Relaxed structures: GaAl2As3

In GaAl2As3, every Ga atom was replaced by B or In. Each began in the structure of GaAl2As3, and the atoms and the lattice relaxed within its symmetry.

GaAl2As3 (Imm2), relaxed in PBEsol (VASP):
{"group": "Imm2", "cell": {"a": 4.016, "b": 12.043, "c": 5.673}, "sites": [["Al", "4d", 0, 0.1666, 0.9998], ["As", "2a", 0, 0, 0.2505], ["As", "4d", 0, 0.3335, 0.2499], ["Ga", "2b", 0, 0.5, 0]]}

BAl2As3 (Imm2), relaxed in PBEsol (VASP):
{"group": "Imm2", "cell": {"a": 3.757, "b": 11.419, "c": 5.468}, "sites": [["Al", "4d", 0, 0.1628, 0.9985], ["As", "2a", 0, 0, 0.7026], ["As", "4d", 0, 0.3502, 0.7778], ["B", "2b", 0, 0.5, 0.9948]]}

InAl2As3 (Imm2), relaxed in PBEsol (VASP):
{"group": "Imm2", "cell": {"a": 4.108, "b": 12.317, "c": 5.812}, "sites": [["Al", "4d", 0, 0.1688, 0.9998], ["As", "2a", 0, 0, 0.2238], ["As", "4d", 0, 0.3252, 0.2628], ["In", "2b", 0, 0.5, 0.001]]}

InAl2As3 (Imm2), held on the lattice of GaAl2As3, relaxed in PBEsol (VASP):
{"group": "Imm2", "cell": {"a": 4.016, "b": 12.043, "c": 5.673}, "sites": [["Al", "4d", 0, 0.1688, 0.0008], ["As", "2a", 0, 0, 0.7769], ["As", "4d", 0, 0.3249, 0.7368], ["In", "2b", 0, 0.5, 0.9978]]}
